Relaxed structures: Bi2O3

In Bi2O3, every O atom was replaced by S, Se or Te. Each began in the structure of Bi2O3, and the atoms and the lattice relaxed within its symmetry.

Bi2O3 (R-3c), relaxed in PBEsol (our DFT code):
{"group": "R-3c", "cell": {"a": 6.313, "c": 13.819}, "sites": [["Bi", "12c", 0, 0, 0.1342], ["O", "18e", 0, 0.2535, 0.25]]}

Bi2O3 (R-3c), relaxed in LDA (VASP):
{"group": "R-3c", "cell": {"a": 6.255, "c": 13.603}, "sites": [["Bi", "12c", 0, 0, 0.1317], ["O", "18e", 0, 0.2549, 0.25]]}

Bi2O3 (R-3c), relaxed in SCAN+rVV10 (VASP):
{"group": "R-3c", "cell": {"a": 6.324, "c": 13.682}, "sites": [["Bi", "12c", 0, 0, 0.133], ["O", "18e", 0, 0.252, 0.25]]}

Bi2O3 (R-3c), relaxed in PBEsol+D3 (SIESTA):
{"group": "R-3c", "cell": {"a": 6.293, "c": 13.829}, "sites": [["Bi", "12c", 0, 0, 0.1312], ["O", "18e", 0, 0.2584, 0.25]]}

Bi2S3 (R-3c), relaxed in LDA (VASP):
{"group": "R-3c", "cell": {"a": 7.079, "c": 18.471}, "sites": [["Bi", "12c", 0, 0, 0.1487], ["S", "18e", 0, 0.2915, 0.75]]}

Bi2S3 (R-3c), relaxed in SCAN+rVV10 (VASP):
{"group": "R-3c", "cell": {"a": 7.108, "c": 18.772}, "sites": [["Bi", "12c", 0, 0, 0.1495], ["S", "18e", 0, 0.2945, 0.25]]}

Bi2Se3 (R-3c), relaxed in PBEsol (our DFT code):
{"group": "R-3c", "cell": {"a": 7.398, "c": 19.465}, "sites": [["Bi", "12c", 0, 0, 0.1508], ["Se", "18e", 0, 0.2947, 0.75]]}

Bi2Se3 (R-3c), relaxed in LDA (VASP):
{"group": "R-3c", "cell": {"a": 7.349, "c": 19.369}, "sites": [["Bi", "12c", 0, 0, 0.1502], ["Se", "18e", 0, 0.2954, 0.75]]}

Bi2Se3 (R-3c), relaxed in SCAN+rVV10 (VASP):
{"group": "R-3c", "cell": {"a": 7.37, "c": 19.744}, "sites": [["Bi", "12c", 0, 0, 0.1512], ["Se", "18e", 0, 0.2994, 0.25]]}

Bi2Se3 (R-3c), relaxed in PBEsol+D3 (SIESTA):
{"group": "R-3c", "cell": {"a": 7.494, "c": 18.662}, "sites": [["Bi", "12c", 0, 0, 0.1425], ["Se", "18e", 0, 0.2873, 0.75]]}

Bi2Te3 (R-3c), relaxed in PBEsol (our DFT code):
{"group": "R-3c", "cell": {"a": 7.866, "c": 20.869}, "sites": [["Bi", "12c", 0, 0, 0.152], ["Te", "18e", 0, 0.2993, 0.75]]}

Bi2Te3 (R-3c), relaxed in LDA (VASP):
{"group": "R-3c", "cell": {"a": 7.812, "c": 20.811}, "sites": [["Bi", "12c", 0, 0, 0.1518], ["Te", "18e", 0, 0.3003, 0.25]]}

Bi2Te3 (R-3c), relaxed in SCAN+rVV10 (VASP):
{"group": "R-3c", "cell": {"a": 7.797, "c": 21.361}, "sites": [["Bi", "12c", 0, 0, 0.1552], ["Te", "18e", 0, 0.3064, 0.75]]}
